Relaxed structures: PtSeTe

Hydrostatic pressure was applied to PtSeTe. The atoms and the lattice relaxed at each pressure.

PtSeTe (P3m1), at 3 GPa, relaxed in PBE+D3(BJ) (GPAW):
{"group": "P3m1", "cell": {"a": 3.894, "c": 4.775}, "sites": [["Pt", "1c", "2/3", "1/3", 0.0091], ["Se", "1a", 0, 0, 0.2708], ["Te", "1b", "1/3", "2/3", 0.7201]]}
